Relaxed structures: ScIn3Al2N6

In ScIn3Al2N6, a fraction x of the Al atoms was replaced by Ga. Every composition used one cell of 12 atoms with 2 of these sites, and the atoms and the lattice relaxed.

ScIn3Ga2N6 (Cm), relaxed in PBEsol (VASP):
{"group": "Cm", "cell": {"a": 12.489, "b": 3.403, "c": 8.081, "beta": 104.41}, "sites": [["Ga", "2a", 0.2253, 0.5, 0.9462], ["Ga", "2a", 0.3868, 0, 0.2712], ["In", "2a", 0.1122, 0, 0.2193], ["In", "2a", 0.2787, 0.5, 0.5523], ["In", "2a", 0.4446, 0, 0.8935], ["N", "2a", 0.0082, 0.5, 0.1608], ["N", "2a", 0.0819, 0.5, 0.7728], ["N", "2a", 0.1764, 0, 0.488], ["N", "2a", 0.2452, 0, 0.0877], ["N", "2a", 0.3415, 0.5, 0.8231], ["N", "2a", 0.4047, 0.5, 0.4104], ["Sc", "2a", 0.0546, 0, 0.6147]]}
